Relaxed structures: Tl3Ga3Se4Te2

In Tl3Ga3Se4Te2, a fraction x of the Ga atoms was replaced by Al. Every composition used one cell of 12 atoms with 3 of these sites, and the atoms and the lattice relaxed.

Tl3AlGa2Se4Te2 (Cm), relaxed in rVV10:
{"group": "Cm", "cell": {"a": 16.84, "b": 4.144, "c": 12.674, "beta": 122.4}, "sites": [["Al", "2a", 0.4714, 0, 0.6089], ["Ga", "2a", 0.1529, 0.5, 0.3368], ["Ga", "2a", 0.341, 0, 0.6525], ["Se", "2a", 0.1669, 0, 0.4628], ["Se", "2a", 0.2914, 0.5, 0.071], ["Se", "2a", 0.4329, 0, 0.3963], ["Se", "2a", 0.4923, 0, 0.1512], ["Te", "2a", 0.0919, 0, 0.7026], ["Te", "2a", 0.3186, 0.5, 0.7759], ["Tl", "2a", 0.009, 0, 0.0127], ["Tl", "2a", 0.1642, 0, 0.9723], ["Tl", "2a", 0.2982, 0.5, 0.2993]]}

Tl3Al2GaSe4Te2 (Cm), relaxed in rVV10:
{"group": "Cm", "cell": {"a": 16.909, "b": 4.128, "c": 12.693, "beta": 122.66}, "sites": [["Al", "2a", 0.0289, 0.5, 0.3933], ["Al", "2a", 0.3539, 0, 0.663], ["Ga", "2a", 0.1558, 0.5, 0.3442], ["Se", "2a", 0.0079, 0.5, 0.8507], ["Se", "2a", 0.0707, 0.5, 0.6065], ["Se", "2a", 0.2069, 0, 0.9242], ["Se", "2a", 0.3325, 0.5, 0.539], ["Te", "2a", 0.1792, 0, 0.2222], ["Te", "2a", 0.4078, 0.5, 0.2989], ["Tl", "2a", 0.2075, 0, 0.6994], ["Tl", "2a", 0.3321, 0.5, 0.0293], ["Tl", "2a", 0.4859, 0.5, 0.9868]]}

Tl3Al3Se4Te2 (Cm), relaxed in rVV10:
{"group": "Cm", "cell": {"a": 16.99, "b": 4.128, "c": 12.714, "beta": 123.07}, "sites": [["Al", "2a", 0.0336, 0.5, 0.3914], ["Al", "2a", 0.1648, 0.5, 0.3466], ["Al", "2a", 0.3525, 0, 0.6642], ["Se", "2a", 0.0064, 0.5, 0.8519], ["Se", "2a", 0.0699, 0.5, 0.6042], ["Se", "2a", 0.2052, 0, 0.9214], ["Se", "2a", 0.3337, 0.5, 0.5396], ["Te", "2a", 0.1785, 0, 0.2196], ["Te", "2a", 0.4102, 0.5, 0.3029], ["Tl", "2a", 0.2056, 0, 0.6972], ["Tl", "2a", 0.3291, 0.5, 0.0339], ["Tl", "2a", 0.4797, 0.5, 0.9847]]}
